Relaxed structures: La2IrPt3Ga4

In La2IrPt3Ga4, one Ga atom in 12 (site 3 of 3) was replaced by Si or In. All runs used one cell of 30 atoms, in which the atoms and the lattice relaxed.

La2IrPt3Ga4 (C222), relaxed in HSE06:
{"group": "C222", "cell": {"a": 6.057, "b": 6.064, "c": 10.477}, "sites": [["Ga", "2c", 0, 0.5, 0.5], ["Ga", "2d", 0, 0, 0.5], ["Ga", "4k", 0.25, 0.25, 0.1266], ["Ir", "2a", 0, 0, 0], ["La", "4k", 0.25, 0.25, 0.7516], ["Pt", "2b", 0, 0.5, 0], ["Pt", "4k", 0.25, 0.25, 0.3667]]}

Si substituting for Ga (site 3 of 3) in La2IrPt3Ga4 (C222), 1 in 12, relaxed in r2SCAN:
30
Lattice="4.2754 4.2671 0 4.2582 -8.5169 0 0 0 -10.5188" pbc="T T T"
Ga 6.399 -4.253 -9.205
Ga 2.145 -0.011 -9.184
Ga 6.394 0.023 -9.184
La 4.261 -6.386 -7.915
La 4.282 -2.136 -7.861
La 4.257 2.148 -7.861
Pt 2.142 -4.274 -6.66
Pt 6.399 -4.253 -6.679
Pt 2.122 0.018 -6.66
Ga 2.132 -2.128 -5.267
Ga 4.27 0.006 -5.264
Ga 4.246 -8.451 -5.24
Ga 6.331 -6.371 -5.237
Ga 4.276 -4.321 -5.24
Ga 6.467 -2.135 -5.237
Pt 4.283 -2.146 -3.898
Pt 4.256 2.158 -3.898
Pt 4.261 -6.386 -3.652
La 6.399 -4.253 -2.616
La 2.144 -0.002 -2.644
La 6.395 0.014 -2.644
Ga 4.263 -2.128 -1.362
Ga 4.277 2.139 -1.362
Si 4.261 -6.386 -1.246
Ir 4.266 -8.475 -0.049
Pt 6.375 -6.391 -0.039
Ir 4.257 -4.298 -0.049
Pt 2.132 -2.128 -0.02
Pt 6.422 -2.115 -0.039
Ir 4.27 0.006 -0.019

Si substituting for Ga (site 3 of 3) in La2IrPt3Ga4 (C222), 1 in 12, relaxed in PBEsol:
30
Lattice="4.2354 4.2278 0 4.2239 -8.444 0 0 0 -10.4812" pbc="T T T"
Ga 6.343 -4.218 -9.162
Ga 2.127 -0.013 -9.135
Ga 6.336 0.02 -9.135
La 4.226 -6.332 -7.898
La 4.244 -2.119 -7.832
La 4.219 2.127 -7.832
Pt 6.343 -4.218 -6.665
Pt 2.128 -4.24 -6.641
Pt 2.1 0.02 -6.641
Ga 2.114 -2.11 -5.25
Ga 4.21 -8.377 -5.22
Ga 6.276 -6.315 -5.216
Ga 4.242 -4.287 -5.22
Ga 6.411 -2.121 -5.216
Ga 4.232 0.004 -5.248
Pt 4.246 -2.129 -3.88
Pt 4.217 2.137 -3.88
Pt 4.226 -6.332 -3.629
La 6.343 -4.218 -2.597
La 2.122 0 -2.634
La 6.341 0.008 -2.634
Ga 4.221 -2.106 -1.378
Ga 4.242 2.114 -1.378
Si 4.226 -6.332 -1.241
Ir 4.233 -8.412 -0.048
Pt 6.33 -6.339 -0.039
Ir 4.219 -4.252 -0.048
Pt 2.114 -2.11 -0.02
Pt 6.357 -2.097 -0.039
Ir 4.232 0.004 -0.019

Si substituting for Ga (site 3 of 3) in La2IrPt3Ga4 (C222), 1 in 12, relaxed in HSE06:
30
Lattice="4.2656 4.2545 0 4.2474 -8.4907 0 0 0 -10.5564" pbc="T T T"
Ga 6.383 -4.239 -9.247
Ga 2.144 -0.015 -9.214
Ga 6.375 0.027 -9.214
La 4.25 -6.367 -7.954
La 4.274 -2.132 -7.888
La 4.245 2.144 -7.888
Pt 2.139 -4.263 -6.685
Pt 6.383 -4.239 -6.72
Pt 2.115 0.021 -6.685
Ga 4.23 -8.416 -5.259
Ga 6.308 -6.345 -5.253
Ga 4.271 -4.317 -5.259
Ga 2.127 -2.121 -5.283
Ga 6.459 -2.134 -5.253
Ga 4.26 0.006 -5.279
Pt 4.277 -2.146 -3.912
Pt 4.242 2.158 -3.912
Pt 4.25 -6.367 -3.64
La 2.136 0.002 -2.654
La 6.384 0.01 -2.654
La 6.383 -4.239 -2.613
Ga 4.249 -2.117 -1.371
Ga 4.27 2.129 -1.371
Si 4.25 -6.367 -1.24
Ir 4.258 -8.45 -0.051
Ir 4.243 -4.283 -0.051
Pt 6.361 -6.374 -0.041
Pt 2.127 -2.121 -0.023
Pt 6.406 -2.104 -0.041
Ir 4.26 0.006 -0.021

In substituting for Ga (site 3 of 3) in La2IrPt3Ga4 (C222), 1 in 12, relaxed in r2SCAN:
30
Lattice="4.321 4.3192 0 4.3183 -8.6357 0 0 0 -10.4837" pbc="T T T"
Ir 4.319 -4.229 -10.403
Pt 6.395 -2.158 -10.416
Pt 2.245 2.16 -10.416
Ir 4.322 4.231 -10.403
Ga 2.169 -0.005 -9.151
Ga 6.471 0.007 -9.151
Ga 6.479 -4.317 -9.111
La 4.319 -6.477 -7.884
La 4.306 -2.153 -7.869
La 4.334 2.155 -7.869
Pt 6.479 -4.317 -6.593
Pt 2.18 -0.018 -6.636
Pt 6.461 0.02 -6.636
Ga 4.293 -4.275 -5.264
Ga 6.436 -2.133 -5.265
Ga 0.026 -0.042 -5.264
Ga 2.204 2.135 -5.265
Ga 2.16 -2.159 -5.241
Ga 4.32 0.001 -5.243
Pt 4.319 -6.477 -4.021
Pt 4.31 -2.149 -3.842
Pt 4.331 2.151 -3.842
La 6.479 -4.317 -2.684
La 2.199 -0.031 -2.62
La 6.441 0.033 -2.62
In 4.319 -6.477 -1.357
Ga 4.312 -2.154 -1.333
Ga 4.328 2.156 -1.333
Pt 2.16 -2.159 0
Ir 4.32 0.001 -0.005

In substituting for Ga (site 3 of 3) in La2IrPt3Ga4 (C222), 1 in 12, relaxed in PBEsol:
30
Lattice="4.2793 4.2764 0 4.2801 -8.5535 0 0 0 -10.4574" pbc="T T T"
Ir 4.283 -4.199 -10.374
Pt 6.346 -2.144 -10.388
Pt 2.214 2.143 -10.388
Ir 4.276 4.199 -10.374
Ga 6.42 -4.277 -9.065
Ga 2.15 -0.005 -9.117
Ga 6.409 0.005 -9.117
La 4.28 -6.415 -7.867
La 4.267 -2.135 -7.855
La 4.292 2.135 -7.855
Pt 6.42 -4.277 -6.575
Pt 2.163 -0.023 -6.631
Pt 6.396 0.022 -6.631
Ga 4.249 -4.233 -5.254
Ga 6.375 -2.109 -5.254
Ga 0.031 -0.043 -5.254
Ga 2.184 2.109 -5.254
Ga 2.14 -2.138 -5.225
Ga 4.28 0 -5.227
Pt 4.28 -6.415 -4.01
Pt 4.27 -2.13 -3.824
Pt 4.289 2.129 -3.824
La 6.42 -4.277 -2.681
La 2.182 -0.034 -2.604
La 6.377 0.033 -2.604
In 4.28 -6.415 -1.377
Ga 4.279 -2.142 -1.34
Ga 4.281 2.141 -1.34
Pt 2.14 -2.138 -0.002
Ir 4.28 0 -0.007

In substituting for Ga (site 3 of 3) in La2IrPt3Ga4 (C222), 1 in 12, relaxed in HSE06:
30
Lattice="4.3161 4.3154 0 4.3074 -8.6222 0 0 0 -10.4967" pbc="T T T"
Pt 2.155 -2.155 -10.492
Ir 4.32 -4.245 -10.42
Pt 6.409 -2.164 -10.431
Pt 2.218 2.17 -10.431
Ir 4.306 4.251 -10.42
Ga 2.157 0.004 -9.17
Ga 6.469 0.002 -9.17
Ga 6.467 -4.308 -9.105
La 4.309 -6.466 -7.883
La 4.296 -2.144 -7.894
La 4.33 2.15 -7.894
Pt 2.182 -0.023 -6.658
Pt 6.444 0.029 -6.658
Pt 6.467 -4.308 -6.587
Ga 4.273 -4.253 -5.27
Ga 6.411 -2.116 -5.272
Ga 0.037 -0.056 -5.27
Ga 2.216 2.122 -5.272
Ga 2.155 -2.155 -5.247
Ga 4.313 0.003 -5.248
Pt 4.309 -6.466 -4.051
Pt 4.296 -2.139 -3.829
Pt 4.331 2.144 -3.829
La 6.467 -4.308 -2.695
La 2.203 -0.036 -2.608
La 6.423 0.041 -2.608
In 4.309 -6.466 -1.395
Ga 4.317 -2.161 -1.319
Ga 4.31 2.166 -1.319
Ir 4.313 0.003 0.001
